Computed properties of CoNi4Al5 (Cmmm)

The starting structure is that of NiAl (Pm-3m), with 1/5 of the Ni replaced by Co in one ordered arrangement.

PBEsol: plane-wave DFT (VASP), gave the structure
MACE-MPA-0: machine-learned potential, relaxed for itself
SCAN: meta-GGA DFT (VASP), at the PBEsol geometry

Computing times, on virtual CPUs of a shared Intel Xeon server
Method | k-points | One run
PBEsol (VASP) | 11×8×8 | 2.9 min on 12 CPUs
SCAN (VASP) | 11×8×8 | 7.5 min on 16 CPUs
MACE-MPA-0 | n/a | under 1 s on 1 CPU
One run is the wall time to compute the 10-atom cell from scratch, at fixed geometry with those k-points, plus any analysis of its bands, orbitals and charges, which differs between methods.

The density of states is a broadened average over interpolated bands, and can be 20% or more from the value at the Fermi level itself. The spins were started parallel, and another order may lie lower.

Formation energy (eV/atom): PBEsol gives −0.665, MACE-MPA-0 gives −0.645
Spin moment per atom (μB): PBEsol gives 0.03, SCAN gives 0.09
Volume per atom (Å³): PBEsol gives 11.64, MACE-MPA-0 gives 11.93
Bulk modulus (GPa): MACE-MPA-0 gives 174
Density of states within 0.4 eV of E_F (states/eV per atom): PBEsol gives 0.49, SCAN gives 0.43

It has no band gap in PBEsol, and the states at the Fermi level are mainly Ni d and Co d.

At 0 K, MACE-MPA-0 finds no imaginary vibration in a supercell of 80 atoms.

The crystal is orthorhombic (Cmmm). Its primitive cell in fractional coordinates:
a, b, c = 2.857, 4.036, 10.293 Å; α, β, γ = 78.69°, 90°, 90°
Al 0.5 0.5 0
Al 0.5 0.9011 0.1977
Al 0.5 0.2995 0.4011
Al 0.5 0.7005 0.5989
Al 0.5 0.0989 0.8023
Co 0 0 0
Ni 0 0.4003 0.1995
Ni 0 0.8013 0.3974
Ni 0 0.1987 0.6026
Ni 0 0.5997 0.8005